Relaxed structures: MgHfZn2

Films of MgHfZn2 with (110) faces were cut to different thicknesses. Each has the bulk's composition, and bare surfaces. The in-plane lattice was held at the bulk's, and all atoms relaxed.

The (110) surface of MgHfZn2 (Fm-3m), 4.6 Å film, relaxed in r2SCAN:
8
Lattice="4.592 0 0 0 6.4941 0 0 0 15.2849" pbc="T T F"
Mg 2.296 3.247 6.141
Zn 0 1.316 6.225
Zn 0 5.178 6.225
Hf 2.296 0 7.154
Hf 0 3.247 8.13
Mg 0 0 9.144
Zn 2.296 1.931 9.059
Zn 2.296 4.563 9.059

The (110) surface of MgHfZn2 (Fm-3m), 4.6 Å film, relaxed in PBEsol:
8
Lattice="4.5686 0 0 0 6.461 0 0 0 15.2849" pbc="T T F"
Zn 0 1.31 6.238
Mg 2.284 3.231 6.154
Zn 0 5.151 6.238
Hf 2.284 0 7.152
Hf 0 3.231 8.133
Zn 2.284 1.92 9.047
Zn 2.284 4.541 9.047
Mg 0 0 9.131

The (110) surface of MgHfZn2 (Fm-3m), 4.6 Å film, relaxed in r2SCAN+SOC:
8
Lattice="4.5903 0 0 0 6.4916 0 0 0 15.2849" pbc="T T F"
Mg 2.295 3.246 6.141
Zn 0 1.314 6.226
Zn 0 5.177 6.226
Hf 2.295 0 7.154
Hf 0 3.246 8.131
Mg 0 0 9.144
Zn 2.295 1.931 9.059
Zn 2.295 4.56 9.059

The (110) surface of MgHfZn2 (Fm-3m), 6.9 Å film, relaxed in r2SCAN:
12
Lattice="4.592 0 0 0 6.4941 0 0 0 17.5697" pbc="T T F"
Mg 2.296 3.247 6.29
Zn 0 1.55 6.425
Zn 0 4.945 6.425
Hf 2.296 0 6.686
Mg 0 0 8.785
Zn 2.296 1.759 8.785
Hf 0 3.247 8.785
Zn 2.296 4.735 8.785
Hf 2.296 0 10.883
Zn 0 1.55 11.145
Zn 0 4.945 11.145
Mg 2.296 3.247 11.28

The (110) surface of MgHfZn2 (Fm-3m), 6.9 Å film, relaxed in PBEsol:
12
Lattice="4.5686 0 0 0 6.461 0 0 0 17.5697" pbc="T T F"
Mg 2.284 3.231 6.304
Zn 0 1.542 6.447
Zn 0 4.919 6.447
Hf 2.284 0 6.691
Mg 0 0 8.785
Zn 2.284 1.743 8.785
Hf 0 3.231 8.785
Zn 2.284 4.719 8.785
Hf 2.284 0 10.879
Zn 0 1.542 11.122
Zn 0 4.919 11.122
Mg 2.284 3.231 11.266

The (110) surface of MgHfZn2 (Fm-3m), 6.9 Å film, relaxed in r2SCAN+SOC:
12
Lattice="4.5903 0 0 0 6.4916 0 0 0 17.5697" pbc="T T F"
Mg 2.295 3.246 6.289
Zn 0 1.549 6.424
Zn 0 4.942 6.424
Hf 2.295 0 6.689
Mg 0 0 8.785
Zn 2.295 1.761 8.785
Hf 0 3.246 8.785
Zn 2.295 4.731 8.785
Hf 2.295 0 10.88
Zn 0 1.549 11.146
Zn 0 4.942 11.146
Mg 2.295 3.246 11.281

The (110) surface of MgHfZn2 (Fm-3m), 9.1 Å film, relaxed in r2SCAN:
16
Lattice="4.592 0 0 0 6.4941 0 0 0 19.8546" pbc="T T F"
Zn 0 1.523 6.313
Mg 2.296 3.247 6.285
Zn 0 4.971 6.313
Hf 2.296 0 6.686
Hf 0 3.247 8.605
Mg 0 0 8.803
Zn 2.296 1.62 8.872
Zn 2.296 4.874 8.872
Zn 0 1.627 10.983
Zn 0 4.867 10.983
Mg 2.296 3.247 11.051
Hf 2.296 0 11.249
Hf 0 3.247 13.169
Zn 2.296 1.724 13.542
Zn 2.296 4.77 13.542
Mg 0 0 13.57

The (110) surface of MgHfZn2 (Fm-3m), 9.1 Å film, relaxed in PBEsol:
16
Lattice="4.5686 0 0 0 6.461 0 0 0 19.8546" pbc="T T F"
Zn 0 1.512 6.342
Mg 2.284 3.231 6.308
Zn 0 4.949 6.342
Hf 2.284 0 6.696
Hf 0 3.231 8.619
Mg 0 0 8.803
Zn 2.284 1.611 8.875
Zn 2.284 4.85 8.875
Zn 0 1.619 10.98
Zn 0 4.842 10.98
Mg 2.284 3.231 11.052
Hf 2.284 0 11.235
Hf 0 3.231 13.159
Mg 0 0 13.547
Zn 2.284 1.719 13.513
Zn 2.284 4.742 13.513

The (110) surface of MgHfZn2 (Fm-3m), 9.1 Å film, relaxed in r2SCAN+SOC:
16
Lattice="4.5903 0 0 0 6.4916 0 0 0 19.8546" pbc="T T F"
Zn 0 1.521 6.312
Mg 2.295 3.246 6.286
Zn 0 4.971 6.312
Hf 2.295 0 6.686
Hf 0 3.246 8.602
Mg 0 0 8.802
Zn 2.295 1.62 8.874
Zn 2.295 4.871 8.874
Zn 0 1.626 10.98
Zn 0 4.866 10.98
Mg 2.295 3.246 11.052
Hf 2.295 0 11.252
Hf 0 3.246 13.168
Zn 2.295 1.725 13.542
Zn 2.295 4.766 13.542
Mg 0 0 13.568
